Relaxed structures: TiBiFe2O6

In TiBiFe2O6, every Fe atom was replaced by Sc, Mn or Ru. Each began in the structure of TiBiFe2O6, and the atoms and the lattice relaxed within its symmetry.

TiBiSc2O6 (R3), held on the lattice of TiBiFe2O6, spin-polarized, relaxed in PBE (Quantum ESPRESSO):
{"group": "R3", "cell": {"a": 5.334, "c": 14.358}, "sites": [["Bi", "3a", 0, 0, 0.9725], ["O", "9b", 0.0027, 0.6794, 0.4608], ["O", "9b", 0.1009, 0.3568, 0.2842], ["Sc", "3a", 0, 0, 0.2037], ["Sc", "3a", 0, 0, 0.7253], ["Ti", "3a", 0, 0, 0.5171]]}
